Relaxed structures: KAgF2

Biaxial strain was applied to KAgF2 in the (11-20) plane. Positive strain is tensile. Indices refer to the conventional cell of the ordered crystal (P63/mmc). The atoms and the rest of the lattice relaxed, so that the only stress is the imposed one.

KAgF2 (P63/mmc), relaxed in r2SCAN+D3(BJ) (our DFT code):
{"group": "P6_3/mmc", "cell": {"a": 3.495, "c": 12.178}, "sites": [["Ag", "2c", "1/3", "2/3", 0.25], ["F", "4f", "1/3", "2/3", 0.6302], ["K", "2a", 0, 0, 0]]}

KAgF2 (P63/mmc), relaxed in vdW-DF-cx (SIESTA):
{"group": "P6_3/mmc", "cell": {"a": 3.541, "c": 12.296}, "sites": [["Ag", "2c", "1/3", "2/3", 0.25], ["F", "4f", "1/3", "2/3", 0.6296], ["K", "2a", 0, 0, 0]]}

KAgF2 (P63/mmc), -3% biaxial strain in the (11-20) plane, relaxed in r2SCAN (our DFT code):
{"group": "Cmcm", "cell": {"a": 3.661, "b": 5.915, "c": 11.858}, "sites": [["Ag", "4c", 0, 0.3113, 0.75], ["F", "8f", 0, 0.3444, 0.1303], ["K", "4a", 0, 0, 0]]}

KAgF2 (P63/mmc), -3% biaxial strain in the (11-20) plane, relaxed in PBEsol (our DFT code):
{"group": "Cmcm", "cell": {"a": 3.646, "b": 5.9, "c": 11.771}, "sites": [["Ag", "4c", 0, 0.3121, 0.75], ["F", "8f", 0, 0.3437, 0.1301], ["K", "4a", 0, 0, 0]]}

KAgF2 (P63/mmc), -3% biaxial strain in the (11-20) plane, relaxed in r2SCAN+D3(BJ) (our DFT code):
{"group": "Cmcm", "cell": {"a": 3.641, "b": 5.872, "c": 11.812}, "sites": [["Ag", "4c", 0, 0.3095, 0.75], ["F", "8f", 0, 0.3451, 0.1302], ["K", "4a", 0, 0, 0]]}

KAgF2 (P63/mmc), -3% biaxial strain in the (11-20) plane, relaxed in vdW-DF-cx (SIESTA):
{"group": "Cmcm", "cell": {"a": 3.677, "b": 5.949, "c": 11.928}, "sites": [["Ag", "4c", 0, 0.3113, 0.75], ["F", "8f", 0, 0.3441, 0.1296], ["K", "4a", 0, 0, 0]]}

KAgF2 (P63/mmc), -1.5% biaxial strain in the (11-20) plane, relaxed in r2SCAN (our DFT code):
{"group": "Cmcm", "cell": {"a": 3.592, "b": 6.007, "c": 12.042}, "sites": [["Ag", "4c", 0, 0.3224, 0.75], ["F", "8f", 0, 0.3387, 0.1303], ["K", "4a", 0, 0, 0]]}

KAgF2 (P63/mmc), -1.5% biaxial strain in the (11-20) plane, relaxed in PBEsol (our DFT code):
{"group": "Cmcm", "cell": {"a": 3.58, "b": 5.991, "c": 11.953}, "sites": [["Ag", "4c", 0, 0.3228, 0.75], ["F", "8f", 0, 0.3384, 0.1302], ["K", "4a", 0, 0, 0]]}

KAgF2 (P63/mmc), -1.5% biaxial strain in the (11-20) plane, relaxed in r2SCAN+D3(BJ) (our DFT code):
{"group": "Cmcm", "cell": {"a": 3.57, "b": 5.963, "c": 11.995}, "sites": [["Ag", "4c", 0, 0.3214, 0.75], ["F", "8f", 0, 0.3391, 0.1302], ["K", "4a", 0, 0, 0]]}

KAgF2 (P63/mmc), -1.5% biaxial strain in the (11-20) plane, relaxed in vdW-DF-cx (SIESTA):
{"group": "Cmcm", "cell": {"a": 3.608, "b": 6.041, "c": 12.112}, "sites": [["Ag", "4c", 0, 0.3228, 0.75], ["F", "8f", 0, 0.3382, 0.1297], ["K", "4a", 0, 0, 0]]}

KAgF2 (P63/mmc), +1.5% biaxial strain in the (11-20) plane, relaxed in r2SCAN (our DFT code):
{"group": "Cmcm", "cell": {"a": 3.45, "b": 6.19, "c": 12.408}, "sites": [["Ag", "4c", 0, 0.3436, 0.25], ["F", "8f", 0, 0.3283, 0.6304], ["K", "4a", 0, 0, 0]]}

KAgF2 (P63/mmc), +1.5% biaxial strain in the (11-20) plane, relaxed in PBEsol (our DFT code):
{"group": "Cmcm", "cell": {"a": 3.443, "b": 6.174, "c": 12.317}, "sites": [["Ag", "4c", 0, 0.3435, 0.25], ["F", "8f", 0, 0.3286, 0.6302], ["K", "4a", 0, 0, 0]]}

KAgF2 (P63/mmc), +1.5% biaxial strain in the (11-20) plane, relaxed in r2SCAN+D3(BJ) (our DFT code):
{"group": "Cmcm", "cell": {"a": 3.421, "b": 6.145, "c": 12.36}, "sites": [["Ag", "4c", 0, 0.3448, 0.25], ["F", "8f", 0, 0.3279, 0.6302], ["K", "4a", 0, 0, 0]]}

KAgF2 (P63/mmc), +1.5% biaxial strain in the (11-20) plane, relaxed in vdW-DF-cx (SIESTA):
{"group": "Cmcm", "cell": {"a": 3.475, "b": 6.225, "c": 12.481}, "sites": [["Ag", "4c", 0, 0.3433, 0.25], ["F", "8f", 0, 0.3287, 0.6297], ["K", "4a", 0, 0, 0]]}

KAgF2 (P63/mmc), +3% biaxial strain in the (11-20) plane, relaxed in r2SCAN (our DFT code):
{"group": "Cmcm", "cell": {"a": 3.383, "b": 6.281, "c": 12.592}, "sites": [["Ag", "4c", 0, 0.3527, 0.25], ["F", "8f", 0, 0.3238, 0.6304], ["K", "4a", 0, 0, 0]]}

KAgF2 (P63/mmc), +3% biaxial strain in the (11-20) plane, relaxed in PBEsol (our DFT code):
{"group": "Cmcm", "cell": {"a": 3.377, "b": 6.265, "c": 12.499}, "sites": [["Ag", "4c", 0, 0.3526, 0.25], ["F", "8f", 0, 0.3244, 0.6302], ["K", "4a", 0, 0, 0]]}

KAgF2 (P63/mmc), +3% biaxial strain in the (11-20) plane, relaxed in r2SCAN+D3(BJ) (our DFT code):
{"group": "Cmcm", "cell": {"a": 3.349, "b": 6.236, "c": 12.543}, "sites": [["Ag", "4c", 0, 0.3549, 0.25], ["F", "8f", 0, 0.323, 0.6302], ["K", "4a", 0, 0, 0]]}

KAgF2 (P63/mmc), +3% biaxial strain in the (11-20) plane, relaxed in vdW-DF-cx (SIESTA):
{"group": "Cmcm", "cell": {"a": 3.413, "b": 6.317, "c": 12.665}, "sites": [["Ag", "4c", 0, 0.3515, 0.25], ["F", "8f", 0, 0.3243, 0.6297], ["K", "4a", 0, 0, 0]]}

KAgF2 (P63/mmc), +3% biaxial strain in the (11-20) plane, other dimensions held, relaxed in r2SCAN (our DFT code):
{"group": "Cmcm", "cell": {"a": 3.521, "b": 6.281, "c": 12.592}, "sites": [["Ag", "4c", 0, 0.3392, 0.25], ["F", "8f", 0, 0.3295, 0.6307], ["K", "4a", 0, 0, 0]]}

KAgF2 (P63/mmc), +3% biaxial strain in the (11-20) plane, other dimensions held, relaxed in PBEsol (our DFT code):
{"group": "Cmcm", "cell": {"a": 3.512, "b": 6.265, "c": 12.499}, "sites": [["Ag", "4c", 0, 0.3379, 0.25], ["F", "8f", 0, 0.3297, 0.6305], ["K", "4a", 0, 0, 0]]}

KAgF2 (P63/mmc), +3% biaxial strain in the (11-20) plane, other dimensions held, relaxed in r2SCAN+D3(BJ) (our DFT code):
{"group": "Cmcm", "cell": {"a": 3.495, "b": 6.236, "c": 12.543}, "sites": [["Ag", "4c", 0, 0.3408, 0.25], ["F", "8f", 0, 0.3293, 0.6305], ["K", "4a", 0, 0, 0]]}

KAgF2 (P63/mmc), +3% biaxial strain in the (11-20) plane, other dimensions held, relaxed in vdW-DF-cx (SIESTA):
{"group": "Cmcm", "cell": {"a": 3.541, "b": 6.317, "c": 12.665}, "sites": [["Ag", "4c", 0, 0.3404, 0.25], ["F", "8f", 0, 0.3298, 0.6298], ["K", "4a", 0, 0, 0]]}
